Relaxed structures: ScN

The amount of O in ScN was varied, by putting it in place of one N atom in cells of 54, 32 and 16 atoms. In each cell the atoms and the lattice relaxed.

O substituting for N in ScN (Fm-3m), 3.7% O, relaxed in PBE (Quantum ESPRESSO):
{"group": "Fm-3m", "cell": {"a": 13.521}, "sites": [["N", "24e", 0, 0, 0.1672], ["N", "32f", 0.1666, 0.1666, 0.1666], ["N", "48i", 0, 0.1659, 0.3341], ["O", "4b", 0, 0, 0.5], ["Sc", "4a", 0, 0, 0], ["Sc", "24e", 0, 0, 0.3303], ["Sc", "32f", 0.1668, 0.1668, 0.3332], ["Sc", "48h", 0, 0.1668, 0.1668]]}

O substituting for N in ScN (Fm-3m), 6.25% O, relaxed in PBE (Quantum ESPRESSO):
{"group": "Im-3m", "cell": {"a": 9.01}, "sites": [["N", "6b", 0, 0, 0.5], ["N", "24h", 0, 0.249, 0.249], ["O", "2a", 0, 0, 0], ["Sc", "8c", 0.25, 0.25, 0.25], ["Sc", "12d", 0, 0.25, 0.5], ["Sc", "12e", 0, 0, 0.2542]]}

O substituting for N in ScN (Fm-3m), 12.5% O, relaxed in PBE (Quantum ESPRESSO):
{"group": "Fm-3m", "cell": {"a": 9.001}, "sites": [["N", "4a", 0, 0, 0], ["N", "24d", 0, 0.25, 0.25], ["O", "4b", 0, 0, 0.5], ["Sc", "8c", 0.25, 0.25, 0.25], ["Sc", "24e", 0, 0, 0.2469]]}
